Relaxed structures: Mn2Ta2O7

In Mn2Ta2O7, the spins of the Mn atoms were started parallel, alternating in sign from one plane of Mn to the next, or absent. Indices refer to the conventional cell of the ordered crystal (Fd-3m). The atoms, the lattice and the sizes of the moments relaxed in each state.

Mn2Ta2O7 (Fd-3m), spins ferromagnetic, relaxed in PBE (GPAW):
{"group": "Fd-3m", "origin": 2, "cell": {"a": 10.348}, "sites": [["Mn", "16c", 0, 0, 0], ["O", "8a", 0.125, 0.125, 0.125], ["O", "48f", 0.0721, 0.375, 0.875], ["Ta", "16d", 0, 0, 0.5]]}

Mn2Ta2O7 (started in Fd-3m), spins alternating (001) planes, relaxed in PBE (GPAW):
{"group": "I4_1/amd", "origin": 2, "cell": {"a": 7.318, "c": 10.335}, "sites": [["Mn", "8c", 0, 0, 0], ["O", "4a", 0, 0.25, 0.875], ["O", "8e", 0, 0.25, 0.1775], ["O", "16g", 0.197, 0.053, 0.375], ["Ta", "8d", 0, 0, 0.5]]}

Mn2Ta2O7 (Fd-3m), no spin, relaxed in PBE (GPAW):
{"group": "Fd-3m", "origin": 2, "cell": {"a": 9.667}, "sites": [["Mn", "16c", 0, 0, 0], ["O", "8a", 0.125, 0.125, 0.125], ["O", "48f", 0.1156, 0.375, 0.875], ["Ta", "16d", 0, 0, 0.5]]}
